Trigonal AuInI4 from first principles

AuInI4 was built from CuInI4 (R-3m; itself made from PbI2 by substitution) by replacing Cu by Au.

How was it computed?
Structure relaxed by PBE+D3(BJ) in our DFT code.

Computing times, on virtual CPUs of a shared Intel Xeon (Granite Rapids) server
Method | k-points | One run
PBE+D3(BJ) (our DFT code) | 8×8×8 | 4.6 min on 2 CPUs
r2SCAN (our DFT code) | 8×8×8 | 3.5 min on 2 CPUs
One run is the wall time to compute the 12-atom cell from scratch, at fixed geometry with those k-points, plus any analysis of its bands, orbitals and charges, which differs between methods.

A machine-learned potential finds that this structure, once disturbed, distorts and gains at least 29 meV per atom. The density of states is a broadened average over interpolated bands, and can be 20% or more from the value at the Fermi level itself. The formation energy's elemental references include the I2 molecule.

Where are the atoms?
The crystal is trigonal, R-3m (No. 166, hexagonal axes), with a = 4.214 Å, c = 78.483 Å. Its sites are Au 6c (0, 0, 0.0833); In 3a (0, 0, 0), 3b (0, 0, 1/2); I 6c (0, 0, 0.3577), 6c (0, 0, 0.1910), 6c (0, 0, 0.2707), 6c (0, 0, 0.4373).

What does the calculation predict?
Formation energy (eV/atom): PBE+D3(BJ) gives −0.456
Volume per atom (Å³): PBE+D3(BJ) gives 33.53
Density of states within 0.4 eV of E_F (states/eV per atom): PBE+D3(BJ) gives 0.80

It has no band gap in PBE+D3(BJ). Local-orbital optB88-vdW in the program SIESTA disagrees on the volume per atom, giving 36.01 Å³.